Relaxed structures: InTe

The outermost plane of In on both faces of a (110) film of InTe was replaced by Ge, Cd or Pb. The film has 10 atoms in its cell. They relaxed, at the in-plane lattice that an earlier step gave it.

A (110) film of InTe, about 11 Å thick, relaxed in PBE (VASP):
10
Lattice="4.4295 0 0 0 6.2642 0 0 0 21.8911" pbc="T T F"
Te 2.215 0 6.454
In 2.215 3.132 6.603
In 0 0 8.57
Te 0 3.132 8.726
Te 2.215 0 10.946
In 2.215 3.132 10.946
Te 0 3.132 13.165
In 0 0 13.321
In 2.215 3.132 15.288
Te 2.215 0 15.437

A (110) film of InTe, about 11 Å thick, with Ge for the outermost In, relaxed in PBE (VASP):
10
Lattice="4.4295 0 0 0 6.2642 0 0 0 21.9284" pbc="T T F"
Te 2.215 0 6.685
Ge 2.215 3.132 6.811
Te 0 3.132 8.617
In 0 0 8.68
Te 2.215 0 10.964
In 2.215 3.132 10.964
In 0 0 13.248
Te 0 3.132 13.311
Ge 2.215 3.132 15.118
Te 2.215 0 15.244

A (110) film of InTe, about 11 Å thick, with Cd for the outermost In, relaxed in PBE (VASP):
10
Lattice="4.4295 0 0 0 6.2642 0 0 0 21.9284" pbc="T T F"
Te 2.215 0 6.558
Cd 2.215 3.132 6.834
In 0 0 8.6
Te 0 3.132 8.78
Te 2.215 0 10.964
In 2.215 3.132 10.964
Te 0 3.132 13.148
In 0 0 13.329
Cd 2.215 3.132 15.094
Te 2.215 0 15.371

A (110) film of InTe, about 11 Å thick, with Pb for the outermost In, relaxed in PBE (VASP):
10
Lattice="4.4295 0 0 0 6.2642 0 0 0 21.9284" pbc="T T F"
Pb 2.215 3.132 6.484
Te 2.215 0 6.61
In 0 0 8.654
Te 0 3.132 8.667
Te 2.215 0 10.964
In 2.215 3.132 10.964
In 0 0 13.275
Te 0 3.132 13.261
Te 2.215 0 15.318
Pb 2.215 3.132 15.444
